Relaxed structures: MgScCu2

The outermost plane of Cu on both faces of a (10-10) film of MgScCu2 was replaced by Pd, Ag or Au. The film has 24 atoms in its cell. They relaxed, at the in-plane lattice that an earlier step gave it.

A (10-10) film of MgScCu2, about 11 Å thick (on the ordered crystal's own axes), relaxed in PBEsol:
24
Lattice="4.382 0 0 0 7.814 0 0 0 23.1193" pbc="T T F"
Cu 0 4.684 6.722
Cu 0 7.037 6.722
Sc 0 1.953 6.756
Mg 2.191 4.002 7.732
Mg 2.191 7.719 7.732
Cu 0 0.699 9.054
Cu 0 3.208 9.054
Sc 0 5.86 9.126
Sc 2.191 1.953 10.232
Cu 2.191 4.612 10.321
Cu 2.191 7.109 10.321
Mg 0 0 11.56
Mg 0 3.907 11.56
Cu 2.191 0.705 12.798
Cu 2.191 3.202 12.798
Sc 2.191 5.86 12.887
Sc 0 1.953 13.994
Cu 0 4.606 14.065
Cu 0 7.115 14.065
Mg 2.191 0.095 15.387
Mg 2.191 3.812 15.387
Cu 0 0.777 16.398
Cu 0 3.13 16.398
Sc 0 5.86 16.363

A (10-10) film of MgScCu2, about 11 Å thick (on the ordered crystal's own axes), relaxed in r2SCAN:
24
Lattice="4.382 0 0 0 7.814 0 0 0 23.1193" pbc="T T F"
Sc 0 1.953 6.705
Cu 0 4.688 6.665
Cu 0 7.033 6.665
Mg 2.191 4.009 7.692
Mg 2.191 7.712 7.692
Cu 0 0.701 9.035
Cu 0 3.206 9.035
Sc 0 5.86 9.097
Sc 2.191 1.953 10.215
Cu 2.191 4.612 10.301
Cu 2.191 7.109 10.301
Mg 0 0 11.56
Mg 0 3.907 11.56
Cu 2.191 0.705 12.818
Cu 2.191 3.202 12.818
Sc 2.191 5.86 12.904
Sc 0 1.953 14.022
Cu 0 4.608 14.084
Cu 0 7.113 14.084
Mg 2.191 0.102 15.428
Mg 2.191 3.805 15.428
Sc 0 5.86 16.414
Cu 0 0.781 16.454
Cu 0 3.126 16.454

A (10-10) film of MgScCu2, about 11 Å thick (on the ordered crystal's own axes), with Pd for the outermost Cu, relaxed in PBEsol:
24
Lattice="4.382 0 0 0 7.814 0 0 0 22.6766" pbc="T T F"
Pd 0 4.551 6.405
Pd 0 7.17 6.405
Sc 0 1.953 6.473
Mg 2.191 3.981 7.527
Mg 2.191 7.74 7.527
Cu 0 0.709 8.827
Cu 0 3.198 8.827
Sc 0 5.86 8.852
Sc 2.191 1.953 10.047
Cu 2.191 4.616 10.107
Cu 2.191 7.105 10.107
Mg 0 0 11.338
Mg 0 3.907 11.338
Cu 2.191 0.709 12.569
Cu 2.191 3.198 12.569
Sc 2.191 5.86 12.63
Sc 0 1.953 13.825
Cu 0 4.616 13.849
Cu 0 7.105 13.849
Mg 2.191 0.074 15.149
Mg 2.191 3.833 15.149
Sc 0 5.86 16.204
Pd 0 0.644 16.272
Pd 0 3.263 16.272

A (10-10) film of MgScCu2, about 11 Å thick (on the ordered crystal's own axes), with Pd for the outermost Cu, relaxed in r2SCAN:
24
Lattice="4.382 0 0 0 7.814 0 0 0 22.6766" pbc="T T F"
Pd 0 4.548 6.342
Pd 0 7.173 6.342
Sc 0 1.953 6.415
Mg 2.191 3.966 7.488
Mg 2.191 7.755 7.488
Cu 0 0.71 8.806
Cu 0 3.197 8.806
Sc 0 5.86 8.827
Sc 2.191 1.953 10.038
Cu 2.191 4.617 10.085
Cu 2.191 7.104 10.085
Mg 0 0 11.338
Mg 0 3.907 11.338
Cu 2.191 0.71 12.592
Cu 2.191 3.197 12.592
Sc 2.191 5.86 12.639
Sc 0 1.953 13.85
Cu 0 4.617 13.871
Cu 0 7.104 13.871
Mg 2.191 0.059 15.189
Mg 2.191 3.848 15.189
Pd 0 0.641 16.334
Pd 0 3.266 16.334
Sc 0 5.86 16.262

A (10-10) film of MgScCu2, about 11 Å thick (on the ordered crystal's own axes), with Ag for the outermost Cu, relaxed in PBEsol:
24
Lattice="4.382 0 0 0 7.814 0 0 0 22.6766" pbc="T T F"
Ag 0 4.575 6.086
Ag 0 7.146 6.086
Sc 0 1.953 6.615
Mg 2.191 3.968 7.498
Mg 2.191 7.753 7.498
Sc 0 5.86 8.831
Cu 0 0.698 8.901
Cu 0 3.209 8.901
Sc 2.191 1.953 10.024
Cu 2.191 4.618 10.045
Cu 2.191 7.103 10.045
Mg 0 0 11.338
Mg 0 3.907 11.338
Cu 2.191 0.711 12.631
Cu 2.191 3.196 12.631
Sc 2.191 5.86 12.653
Sc 0 1.953 13.846
Cu 0 4.605 13.776
Cu 0 7.116 13.776
Mg 2.191 0.061 15.178
Mg 2.191 3.846 15.178
Sc 0 5.86 16.061
Ag 0 0.668 16.59
Ag 0 3.239 16.59

A (10-10) film of MgScCu2, about 11 Å thick (on the ordered crystal's own axes), with Ag for the outermost Cu, relaxed in r2SCAN:
24
Lattice="4.382 0 0 0 7.814 0 0 0 22.6766" pbc="T T F"
Ag 0 4.568 5.974
Ag 0 7.153 5.974
Sc 0 1.953 6.595
Mg 2.191 3.984 7.444
Mg 2.191 7.737 7.444
Sc 0 5.86 8.797
Cu 0 0.695 8.896
Cu 0 3.212 8.896
Sc 2.191 1.953 9.999
Cu 2.191 4.62 10.012
Cu 2.191 7.101 10.012
Mg 0 0 11.338
Mg 0 3.907 11.338
Cu 2.191 0.713 12.664
Cu 2.191 3.194 12.664
Sc 2.191 5.86 12.677
Cu 0 4.602 13.781
Cu 0 7.119 13.781
Sc 0 1.953 13.88
Mg 2.191 0.077 15.233
Mg 2.191 3.83 15.233
Sc 0 5.86 16.081
Ag 0 0.661 16.703
Ag 0 3.246 16.703

A (10-10) film of MgScCu2, about 11 Å thick (on the ordered crystal's own axes), with Au for the outermost Cu, relaxed in PBEsol:
24
Lattice="4.382 0 0 0 7.814 0 0 0 22.6766" pbc="T T F"
Au 0 4.563 6.239
Au 0 7.158 6.239
Sc 0 1.953 6.501
Mg 2.191 0.012 7.517
Mg 2.191 3.895 7.517
Sc 0 5.86 8.827
Cu 0 0.722 8.896
Cu 0 3.185 8.896
Cu 2.191 4.615 10.045
Cu 2.191 7.106 10.045
Sc 2.191 1.953 10.06
Mg 0 0 11.338
Mg 0 3.907 11.338
Cu 2.191 0.708 12.632
Cu 2.191 3.199 12.632
Sc 2.191 5.86 12.616
Sc 0 1.953 13.85
Cu 0 4.629 13.781
Cu 0 7.092 13.781
Mg 2.191 3.919 15.16
Mg 2.191 7.802 15.16
Sc 0 5.86 16.176
Au 0 0.656 16.438
Au 0 3.251 16.438

A (10-10) film of MgScCu2, about 11 Å thick (on the ordered crystal's own axes), with Au for the outermost Cu, relaxed in r2SCAN:
24
Lattice="4.382 0 0 0 7.814 0 0 0 22.6766" pbc="T T F"
Au 0 4.559 6.167
Au 0 7.162 6.167
Sc 0 1.953 6.444
Mg 2.191 0.028 7.468
Mg 2.191 3.879 7.468
Sc 0 5.86 8.798
Cu 0 0.724 8.887
Cu 0 3.183 8.887
Cu 2.191 4.616 10.008
Cu 2.191 7.105 10.008
Sc 2.191 1.953 10.051
Mg 0 0 11.338
Mg 0 3.907 11.338
Sc 2.191 5.86 12.626
Cu 2.191 0.709 12.668
Cu 2.191 3.198 12.668
Cu 0 4.631 13.79
Cu 0 7.09 13.79
Sc 0 1.953 13.879
Mg 2.191 3.935 15.208
Mg 2.191 7.786 15.208
Sc 0 5.86 16.233
Au 0 0.652 16.51
Au 0 3.255 16.51
